Relaxed structures: In2Ga2P3As

In In2Ga2P3As, a fraction x of the In atoms was replaced by Al. Every composition used one cell of 8 atoms with 2 of these sites, and the atoms and the lattice relaxed.

In2Ga2P3As (Fmm2), relaxed in HSE06 (our DFT code):
{"group": "Fmm2", "cell": {"a": 8.075, "b": 8.1, "c": 11.534}, "sites": [["As", "4a", 0, 0, 0.885], ["Ga", "8c", 0, 0.244, 0.5019], ["In", "8d", 0.2446, 0, 0.2478], ["P", "4a", 0, 0, 0.3854], ["P", "8b", 0.25, 0.25, 0.1151]]}

In2Ga2P3As (Fmm2), relaxed in LDA (our DFT code):
{"group": "Fmm2", "cell": {"a": 7.965, "b": 7.993, "c": 11.381}, "sites": [["As", "4a", 0, 0, 0.8855], ["Ga", "8c", 0, 0.244, 0.5019], ["In", "8d", 0.2445, 0, 0.2478], ["P", "4a", 0, 0, 0.3858], ["P", "8b", 0.25, 0.25, 0.1147]]}

In2Ga2P3As (Fmm2), relaxed in GAM (VASP):
{"group": "Fmm2", "cell": {"a": 8.177, "b": 8.204, "c": 11.663}, "sites": [["As", "4a", 0, 0, 0.8844], ["Ga", "8c", 0, 0.2421, 0.5025], ["In", "8d", 0.2429, 0, 0.2471], ["P", "4a", 0, 0, 0.3849], ["P", "8b", 0.25, 0.25, 0.1158]]}

In2Ga2P3As (Fmm2), relaxed in LAK (VASP):
{"group": "Fmm2", "cell": {"a": 8.178, "b": 8.205, "c": 11.675}, "sites": [["As", "4a", 0, 0, 0.8851], ["Ga", "8c", 0, 0.2436, 0.5021], ["In", "8d", 0.2443, 0, 0.2476], ["P", "4a", 0, 0, 0.3856], ["P", "8b", 0.25, 0.25, 0.115]]}

In2Ga2P3As (Fmm2), relaxed in HISS (our DFT code):
{"group": "Fmm2", "cell": {"a": 8.02, "b": 8.045, "c": 11.46}, "sites": [["As", "4a", 0, 0, 0.885], ["Ga", "8c", 0, 0.2441, 0.5019], ["In", "8d", 0.2447, 0, 0.2478], ["P", "4a", 0, 0, 0.3853], ["P", "8b", 0.25, 0.25, 0.1151]]}

AlInGa2P3As (Cm), relaxed in HSE06 (our DFT code):
{"group": "Cm", "cell": {"a": 7.947, "b": 7.958, "c": 6.881, "beta": 125.11}, "sites": [["Al", "2a", 0.4914, 0, 0.4946], ["As", "2a", 0.3664, 0.5, 0.7594], ["Ga", "4b", 0.0025, 0.2557, 0.004], ["In", "2a", 0.004, 0, 0.4967], ["P", "2a", 0.3932, 0, 0.7603], ["P", "4b", 0.37, 0.2375, 0.2405]]}

AlInGa2P3As (Cm), relaxed in PBEsol (VASP):
{"group": "Cm", "cell": {"a": 7.914, "b": 7.928, "c": 6.859, "beta": 125.08}, "sites": [["Al", "2a", 0.4909, 0, 0.4943], ["As", "2a", 0.3669, 0.5, 0.7602], ["Ga", "4b", 0.0026, 0.256, 0.0042], ["In", "2a", 0.0043, 0, 0.4966], ["P", "2a", 0.3936, 0, 0.7613], ["P", "4b", 0.3695, 0.2377, 0.2396]]}

AlInGa2P3As (Cm), relaxed in r2SCAN (our DFT code):
{"group": "Cm", "cell": {"a": 7.938, "b": 7.95, "c": 6.875, "beta": 125.1}, "sites": [["Al", "2a", 0.4916, 0, 0.4948], ["As", "2a", 0.3665, 0.5, 0.76], ["Ga", "4b", 0.0024, 0.2557, 0.0039], ["In", "2a", 0.004, 0, 0.4967], ["P", "2a", 0.3938, 0, 0.761], ["P", "4b", 0.3696, 0.2372, 0.2398]]}

AlInGa2P3As (Cm), relaxed in LDA (our DFT code):
{"group": "Cm", "cell": {"a": 7.845, "b": 7.858, "c": 6.802, "beta": 125.07}, "sites": [["Al", "2a", 0.4913, 0, 0.4946], ["As", "2a", 0.3672, 0.5, 0.7605], ["Ga", "4b", 0.0025, 0.2558, 0.004], ["In", "2a", 0.0041, 0, 0.4968], ["P", "2a", 0.3935, 0, 0.7615], ["P", "4b", 0.3694, 0.2379, 0.2393]]}

AlInGa2P3As (Cm), relaxed in GAM (VASP):
{"group": "Cm", "cell": {"a": 8.027, "b": 8.039, "c": 6.943, "beta": 125.16}, "sites": [["Al", "2a", 0.0118, 0.5, 0.5074], ["As", "2a", 0.1358, 0, 0.2426], ["Ga", "4b", 0.4967, 0.2426, 0.9948], ["In", "2a", 0.4947, 0.5, 0.5039], ["P", "2a", 0.1066, 0.5, 0.2415], ["P", "4b", 0.1289, 0.2634, 0.7575]]}

AlInGa2P3As (Cm), relaxed in LAK (VASP):
{"group": "Cm", "cell": {"a": 8.031, "b": 8.043, "c": 6.947, "beta": 125.14}, "sites": [["Al", "2a", 0.4908, 0, 0.4941], ["As", "2a", 0.3649, 0.5, 0.7587], ["Ga", "4b", 0.0025, 0.256, 0.004], ["In", "2a", 0.0043, 0, 0.497], ["P", "2a", 0.3941, 0, 0.7595], ["P", "4b", 0.3704, 0.2362, 0.2413]]}

AlInGa2P3As (Cm), relaxed in HISS (our DFT code):
{"group": "Cm", "cell": {"a": 7.898, "b": 7.91, "c": 6.843, "beta": 125.1}, "sites": [["Al", "2a", 0.4916, 0, 0.4948], ["As", "2a", 0.3672, 0.5, 0.7599], ["Ga", "4b", 0.0024, 0.2557, 0.0039], ["In", "2a", 0.0039, 0, 0.4967], ["P", "2a", 0.3928, 0, 0.7607], ["P", "4b", 0.3698, 0.2379, 0.24]]}

Al2Ga2P3As (Fmm2), relaxed in HSE06 (our DFT code):
{"group": "Fmm2", "cell": {"a": 7.813, "b": 7.814, "c": 11.036}, "sites": [["Al", "8d", 0.244, 0, 0.2478], ["As", "4a", 0, 0, 0.8744], ["Ga", "8c", 0, 0.2444, 0.5021], ["P", "4a", 0, 0, 0.3749], ["P", "8b", 0.25, 0.25, 0.1254]]}

Al2Ga2P3As (Fmm2), relaxed in LDA (our DFT code):
{"group": "Fmm2", "cell": {"a": 7.726, "b": 7.73, "c": 10.918}, "sites": [["Al", "8d", 0.2439, 0, 0.2479], ["As", "4a", 0, 0, 0.8749], ["Ga", "8c", 0, 0.2444, 0.5021], ["P", "4a", 0, 0, 0.3757], ["P", "8b", 0.25, 0.25, 0.1247]]}

Al2Ga2P3As (Fmm2), relaxed in GAM (VASP):
{"group": "Fmm2", "cell": {"a": 7.868, "b": 7.868, "c": 11.11}, "sites": [["Al", "8d", 0.2419, 0, 0.2471], ["As", "4a", 0, 0, 0.873], ["Ga", "8c", 0, 0.2429, 0.5027], ["P", "4a", 0, 0, 0.3738], ["P", "8b", 0.25, 0.25, 0.1268]]}

Al2Ga2P3As (Fmm2), relaxed in LAK (VASP):
{"group": "Fmm2", "cell": {"a": 7.875, "b": 7.878, "c": 11.123}, "sites": [["Al", "8d", 0.2435, 0, 0.2477], ["As", "4a", 0, 0, 0.8738], ["Ga", "8c", 0, 0.2439, 0.502], ["P", "4a", 0, 0, 0.3741], ["P", "8b", 0.25, 0.25, 0.1263]]}

Al2Ga2P3As (Fmm2), relaxed in HISS (our DFT code):
{"group": "Fmm2", "cell": {"a": 7.772, "b": 7.774, "c": 10.983}, "sites": [["Al", "8d", 0.2441, 0, 0.2479], ["As", "4a", 0, 0, 0.8748], ["Ga", "8c", 0, 0.2444, 0.502], ["P", "4a", 0, 0, 0.3754], ["P", "8b", 0.25, 0.25, 0.125]]}
